Hexagonal Eu4PdCuZn2 from first principles

Eu4PdCuZn2 was derived from Ba4PdCuZn2 (P-6m2) by replacing Ba by Eu.

The geometry is from rVV10 (420 eV cutoff) under symmetry constraints. Values from the hybrid HSE06+D3(BJ) follow a separate relaxation.

Computing times, on virtual CPUs of a shared AMD EPYC server
Method | k-points | One run
rVV10 | 10×10×2 | 1.7 min on 2 CPUs
r2SCAN+D3(BJ) | 10×10×2 | 1.8 min on 2 CPUs
HSE03 | 8×8×2 | 3.4 min on 12 CPUs
HSE06+D3(BJ) | 8×8×2 | 2.4 min on 12 CPUs
One run is the wall time to compute the 8-atom cell from scratch, at fixed geometry with those k-points, plus any analysis of its bands, orbitals and charges, which differs between methods.

rVV10: Without U the 4f levels lie too near the Fermi level. HSE06+D3(BJ): An open 4f shell can settle in one of several states, which need not be the lowest. HSE06+D3(BJ): In tests on layered crystals, this functional made a layer's own lattice about 1% too small, and put the layers about 3% too close. HSE06+D3(BJ) tends to make a metal's bands too wide and its moments too large, so a GGA is often nearer to measurement. Bulk Eu4PdCuZn2 was computed with parallel spins. At its relaxed geometry under rVV10, the lower of two antiparallel starts ends within 15 meV per magnetic atom, so the true order is left open. The geometry comes from the rVV10 functional, which tends to make lattice constants too large, by up to about 3%.

The crystal is hexagonal (P-6m2). Its primitive cell in fractional coordinates:
a, b, c = 4.409, 4.409, 13.622 Å; α, β, γ = 90°, 90°, 120°
Cu 0.6667 0.3333 0.5
Zn 0 0 0
Zn 0.3333 0.6667 0.5
Pd 0.6667 0.3333 0
Eu 0 0 0.3631
Eu 0 0 0.6369
Eu 0.3333 0.6667 0.1402
Eu 0.3333 0.6667 0.8598

Property | Method and value
Formation energy (eV/atom) | rVV10 gives −0.333, HSE06+D3(BJ) gives −0.260
Spin moment per atom (μB) | rVV10 gives 3.66, HSE06+D3(BJ) gives 3.71
Volume per atom (Å³) | rVV10 gives 28.66, HSE06+D3(BJ) gives 29.08
Bulk modulus (GPa) | rVV10 gives 27

It has no band gap in rVV10, and the states at the Fermi level are mainly Eu f and Eu d. It has none in HSE03 or HSE06+D3(BJ) either.

At 0 K, rVV10 finds no imaginary vibration at the zone centre.